Crystal record: PtNi4Zn (Cmmm)

The starting structure is a calculated one from the Alexandria database (agm005784314).

How was it computed?
VASP relaxed the cell in PBEsol, with PBE PAW potentials (Ni, Zn, Pt), a 450 eV cutoff, Gaussian smearing of 0.1 eV. That geometry also served for r2SCAN (VASP) and r2SCAN-L (VASP).

Computing times, on virtual CPUs of a shared Intel Xeon server
Method | k-points | One run
PBEsol (VASP) | 12×12×11 | 3 min on 6 CPUs
r2SCAN (VASP) | 12×12×11 | 8.1 min on 16 CPUs
r2SCAN-L (VASP) | 12×12×11 | 3.6 min on 16 CPUs
One run is the wall time to compute the 6-atom cell from scratch, at fixed geometry with those k-points, plus any analysis of its bands, orbitals and charges, which differs between methods.

r2SCAN-L is an orbital-free form of r2SCAN, which takes the density's Laplacian in place of the kinetic energy density. The density of states is a broadened average over interpolated bands, and can be 20% or more from the value at the Fermi level itself. The spins were started parallel.

Where are the atoms?
The crystal is orthorhombic (Cmmm). Its primitive cell in POSCAR format:
PtNi4Zn
1.0
1.804 -5.3568 0
1.804 5.3568 0
0 0 3.6042
Ni Zn Pt
4 1 1
Direct
0.6744 0.3256 0
0.3256 0.6744 0
0.8265 0.1735 0.5
0.1735 0.8265 0.5
0.5 0.5 0.5
0 0 0

What does the calculation predict?
Property | Method and value
Formation energy (eV/atom) | PBEsol gives −0.139
Spin moment per atom (μB) | PBEsol gives 0.31, r2SCAN gives 0.42, r2SCAN-L gives 0.35
Volume per atom (Å³) | PBEsol gives 11.61
Density of states at E_F (states/eV per atom) | PBEsol gives 1.27, r2SCAN gives 0.94, r2SCAN-L gives 1.03

It has no band gap in PBEsol, and the states at the Fermi level are mainly Ni d.